Crystal record: Ta2CSb2 (R-3m)

The starting structure is a calculated one, made by putting other elements into a structure from the Materials Project or the Crystallography Open Database and relaxing it with the learned potential PET-OMat.

Method
Structure relaxed by r2SCAN+D3(BJ) in our DFT code. Also run on that structure: the hybrid HISS (our DFT code). Relaxed separately: rVV10 (our DFT code).

Computing times, on virtual CPUs of a shared AMD EPYC server
Method | k-points | One run
r2SCAN+D3(BJ) (our DFT code) | 13×13×13 | 2 min on 1 CPU
r2SCAN+D3(BJ) (VASP) | 13×13×13 | not given
rVV10 (our DFT code) | 13×13×13 | 71 s on 1 CPU
MS-B86bl (VASP) | 13×13×13 | not given
r2SCAN+rVV10 (VASP) | 13×13×13 | not given
HISS (our DFT code) | 12×12×12 | 62 s on 16 CPUs
HSE06+D3(BJ) (our DFT code) | 12×12×12 | 64 s on 16 CPUs
One run is the wall time to compute the 5-atom cell from scratch, at fixed geometry with those k-points, plus any analysis of its bands, orbitals and charges, which differs between methods.

The formation energy's elemental references include diamond-cubic C. HISS tends to make a metal's bands too wide and its moments too large, so a GGA is often nearer to measurement. HISS is a doubly range-separated hybrid on PBE, with exact exchange only at middle range. The density of states is a broadened average over interpolated bands, and can be 20% or more from the value at the Fermi level itself.

Structure
data_Ta2CSb2
_symmetry_space_group_name_H-M 'R-3m'
_symmetry_Int_Tables_number 166
_cell_length_a 3.23
_cell_length_b 3.23
_cell_length_c 32.21
_cell_angle_alpha 90
_cell_angle_beta 90
_cell_angle_gamma 120
loop_
_atom_site_label
_atom_site_fract_x
_atom_site_fract_y
_atom_site_fract_z
C1 0 0 0
Sb1 0 0 0.226
Ta1 0 0 0.3689

Stability
At 0 K, rVV10 finds almost no stiffness against one strain.

Properties
Method | Formation energy (eV/atom) | Volume per atom (Å³) | Density of states at E_F (states/eV per atom) | Highest phonon at Γ (cm⁻¹)
r2SCAN+D3(BJ) | −0.343 | 19.40 | 0.42 | n/a
rVV10 | −0.239 | 20.25 | 0.46 | 614
HISS | n/a | n/a | 0.34 | n/a

It has no band gap in r2SCAN+D3(BJ), and the states at the Fermi level are mainly Ta d and Sb p. It has none in HISS or HSE06+D3(BJ) either.